Relaxed structures: V4Rh4Co

In V4Rh4Co, one Rh atom in 12 was replaced by Cu, Pd or Au. All runs used one cell of 27 atoms, in which the atoms and the lattice relaxed.

V4Rh4Co (I4/mmm), relaxed in PBEsol:
{"group": "I4/mmm", "cell": {"a": 7.98, "c": 3.646}, "sites": [["Co", "2a", 0, 0, 0], ["Rh", "8h", 0.1639, 0.1639, 0.5], ["V", "8i", 0, 0.3199, 0]]}

V4Rh4Co (I4/mmm), relaxed in HISS:
{"group": "I4/mmm", "cell": {"a": 7.994, "c": 3.581}, "sites": [["Co", "2a", 0, 0, 0], ["Rh", "8h", 0.1633, 0.1633, 0.5], ["V", "8i", 0, 0.3206, 0]]}

V4Rh4Co (I4/mmm), relaxed in HSE06:
{"group": "I4/mmm", "cell": {"a": 8.008, "c": 3.612}, "sites": [["Co", "2a", 0, 0, 0], ["Rh", "8h", 0.1635, 0.1635, 0.5], ["V", "8i", 0, 0.32, 0]]}

Cu substituting for Rh in V4Rh4Co (I4/mmm), 1 in 12, relaxed in r2SCAN:
{"group": "Fmm2", "cell": {"a": 10.96, "b": 11.418, "c": 11.232}, "sites": [["Co", "4a", 0, 0, 0.9998], ["Co", "8d", 0.1689, 0, 0.5016], ["Cu", "4a", 0, 0, 0.3368], ["Rh", "4a", 0, 0, 0.6609], ["Rh", "8c", 0, 0.1608, 0.4954], ["Rh", "8d", 0.1632, 0, 0.1656], ["Rh", "8d", 0.1661, 0, 0.8363], ["Rh", "16e", 0.1655, 0.165, 0.9998], ["V", "8c", 0, 0.1603, 0.8385], ["V", "8c", 0, 0.1629, 0.1639], ["V", "16e", 0.1672, 0.159, 0.66], ["V", "16e", 0.1685, 0.1585, 0.3402]]}

Cu substituting for Rh in V4Rh4Co (I4/mmm), 1 in 12, relaxed in PBEsol:
{"group": "Fmm2", "cell": {"a": 10.943, "b": 11.324, "c": 11.18}, "sites": [["Co", "4a", 0, 0, 0.9997], ["Co", "8d", 0.1688, 0, 0.5017], ["Cu", "4a", 0, 0, 0.3361], ["Rh", "4a", 0, 0, 0.6615], ["Rh", "8c", 0, 0.1612, 0.4961], ["Rh", "8d", 0.1635, 0, 0.1656], ["Rh", "8d", 0.1664, 0, 0.836], ["Rh", "16e", 0.1656, 0.165, 0.9997], ["V", "8c", 0, 0.1604, 0.8385], ["V", "8c", 0, 0.1632, 0.1635], ["V", "16e", 0.1673, 0.1593, 0.6601], ["V", "16e", 0.1681, 0.1592, 0.3402]]}

Cu substituting for Rh in V4Rh4Co (I4/mmm), 1 in 12, relaxed in HISS:
{"group": "Fmm2", "cell": {"a": 10.891, "b": 11.525, "c": 10.941}, "sites": [["Co", "4a", 0, 0, 0.9988], ["Co", "8d", 0.169, 0, 0.503], ["Cu", "4a", 0, 0, 0.3405], ["Rh", "4a", 0, 0, 0.6611], ["Rh", "8c", 0, 0.1618, 0.4963], ["Rh", "8d", 0.1611, 0, 0.1646], ["Rh", "8d", 0.167, 0, 0.837], ["Rh", "16e", 0.1651, 0.1673, 0.9984], ["V", "8c", 0, 0.1581, 0.8356], ["V", "8c", 0, 0.1648, 0.1683], ["V", "16e", 0.1681, 0.156, 0.3376], ["V", "16e", 0.1697, 0.1562, 0.6615]]}

Cu substituting for Rh in V4Rh4Co (I4/mmm), 1 in 12, relaxed in HSE06:
{"group": "Fmm2", "cell": {"a": 10.866, "b": 11.469, "c": 11.104}, "sites": [["Co", "4a", 0, 0, 0.9992], ["Co", "8d", 0.1691, 0, 0.5029], ["Cu", "4a", 0, 0, 0.3389], ["Rh", "4a", 0, 0, 0.6607], ["Rh", "8c", 0, 0.161, 0.4966], ["Rh", "8d", 0.1626, 0, 0.1645], ["Rh", "8d", 0.1668, 0, 0.8368], ["Rh", "16e", 0.1654, 0.166, 0.9988], ["V", "8c", 0, 0.1603, 0.8367], ["V", "8c", 0, 0.1633, 0.1656], ["V", "16e", 0.1684, 0.1579, 0.6611], ["V", "16e", 0.1686, 0.1572, 0.3388]]}

Pd substituting for Rh in V4Rh4Co (I4/mmm), 1 in 12, relaxed in r2SCAN:
{"group": "Fmm2", "cell": {"a": 10.952, "b": 11.422, "c": 11.334}, "sites": [["Co", "4a", 0, 0, 0.0002], ["Co", "8d", 0.167, 0, 0.5013], ["Pd", "4a", 0, 0, 0.3358], ["Rh", "4a", 0, 0, 0.6625], ["Rh", "8c", 0, 0.1641, 0.5001], ["Rh", "8d", 0.1667, 0, 0.1635], ["Rh", "8d", 0.1667, 0, 0.8366], ["Rh", "16e", 0.1665, 0.1638, 0.9999], ["V", "8c", 0, 0.16, 0.8391], ["V", "8c", 0, 0.162, 0.1605], ["V", "16e", 0.1672, 0.1592, 0.6599], ["V", "16e", 0.1695, 0.1612, 0.3401]]}

Pd substituting for Rh in V4Rh4Co (I4/mmm), 1 in 12, relaxed in PBEsol:
{"group": "Fmm2", "cell": {"a": 10.94, "b": 11.336, "c": 11.264}, "sites": [["Co", "4a", 0, 0, 0], ["Co", "8d", 0.167, 0, 0.5012], ["Pd", "4a", 0, 0, 0.3355], ["Rh", "4a", 0, 0, 0.6628], ["Rh", "8c", 0, 0.1643, 0.5003], ["Rh", "8d", 0.1667, 0, 0.1637], ["Rh", "8d", 0.1668, 0, 0.8363], ["Rh", "16e", 0.1665, 0.1639, 0.9998], ["V", "8c", 0, 0.1601, 0.8391], ["V", "8c", 0, 0.1621, 0.1605], ["V", "16e", 0.1672, 0.1594, 0.66], ["V", "16e", 0.1691, 0.1615, 0.34]]}

Pd substituting for Rh in V4Rh4Co (I4/mmm), 1 in 12, relaxed in HSE06:
{"group": "Fmm2", "cell": {"a": 10.842, "b": 11.517, "c": 11.166}, "sites": [["Co", "4a", 0, 0, 0.0003], ["Co", "8d", 0.1668, 0, 0.5015], ["Pd", "4a", 0, 0, 0.3372], ["Rh", "4a", 0, 0, 0.6615], ["Rh", "8c", 0, 0.1651, 0.5], ["Rh", "8d", 0.1665, 0, 0.1625], ["Rh", "8d", 0.1667, 0, 0.8381], ["Rh", "16e", 0.1665, 0.1648, 0.9996], ["V", "8c", 0, 0.159, 0.8369], ["V", "8c", 0, 0.1607, 0.1624], ["V", "16e", 0.1674, 0.1579, 0.6621], ["V", "16e", 0.1701, 0.1594, 0.3378]]}

Au substituting for Rh in V4Rh4Co (I4/mmm), 1 in 12, relaxed in r2SCAN:
{"group": "Fmm2", "cell": {"a": 10.949, "b": 11.457, "c": 11.375}, "sites": [["Au", "4a", 0, 0, 0.3351], ["Co", "4a", 0, 0, 0.0007], ["Co", "8d", 0.1672, 0, 0.5023], ["Rh", "4a", 0, 0, 0.6622], ["Rh", "8c", 0, 0.1657, 0.5017], ["Rh", "8d", 0.1666, 0, 0.8367], ["Rh", "8d", 0.1682, 0, 0.1626], ["Rh", "16e", 0.1665, 0.1632, 0.0003], ["V", "8c", 0, 0.1596, 0.8392], ["V", "8c", 0, 0.1642, 0.1595], ["V", "16e", 0.1673, 0.1589, 0.6595], ["V", "16e", 0.1729, 0.1643, 0.3397]]}

Au substituting for Rh in V4Rh4Co (I4/mmm), 1 in 12, relaxed in PBEsol:
{"group": "Fmm2", "cell": {"a": 10.944, "b": 11.376, "c": 11.29}, "sites": [["Au", "4a", 0, 0, 0.3351], ["Co", "4a", 0, 0, 0.0002], ["Co", "8d", 0.1673, 0, 0.5022], ["Rh", "4a", 0, 0, 0.6626], ["Rh", "8c", 0, 0.166, 0.5023], ["Rh", "8d", 0.1669, 0, 0.8364], ["Rh", "8d", 0.168, 0, 0.1627], ["Rh", "16e", 0.1666, 0.1635, 0], ["V", "8c", 0, 0.1595, 0.8391], ["V", "8c", 0, 0.1641, 0.1596], ["V", "16e", 0.1675, 0.159, 0.6599], ["V", "16e", 0.1718, 0.1643, 0.3394]]}

Au substituting for Rh in V4Rh4Co (I4/mmm), 1 in 12, relaxed in HISS:
{"group": "Fmm2", "cell": {"a": 10.887, "b": 11.243, "c": 11.408}, "sites": [["Au", "4a", 0, 0, 0.6678], ["Co", "4a", 0, 0, 0.9951], ["Co", "8d", 0.1657, 0, 0.4991], ["Rh", "4a", 0, 0, 0.3387], ["Rh", "8c", 0, 0.1664, 0.502], ["Rh", "8d", 0.163, 0, 0.1629], ["Rh", "8d", 0.17, 0, 0.8343], ["Rh", "16e", 0.1666, 0.162, 0.9966], ["V", "8c", 0, 0.1589, 0.1582], ["V", "8c", 0, 0.1708, 0.8422], ["V", "16e", 0.1645, 0.1589, 0.3433], ["V", "16e", 0.184, 0.1703, 0.6604]]}

Au substituting for Rh in V4Rh4Co (I4/mmm), 1 in 12, relaxed in HSE06:
{"group": "Fmm2", "cell": {"a": 10.897, "b": 11.333, "c": 11.411}, "sites": [["Au", "4a", 0, 0, 0.6665], ["Co", "4a", 0, 0, 0.9946], ["Co", "8d", 0.1662, 0, 0.4981], ["Rh", "4a", 0, 0, 0.3389], ["Rh", "8c", 0, 0.1666, 0.5004], ["Rh", "8d", 0.164, 0, 0.163], ["Rh", "8d", 0.1697, 0, 0.8352], ["Rh", "16e", 0.1663, 0.1621, 0.9964], ["V", "8c", 0, 0.1593, 0.1595], ["V", "8c", 0, 0.1663, 0.8421], ["V", "16e", 0.1649, 0.1587, 0.3432], ["V", "16e", 0.1824, 0.1696, 0.6613]]}
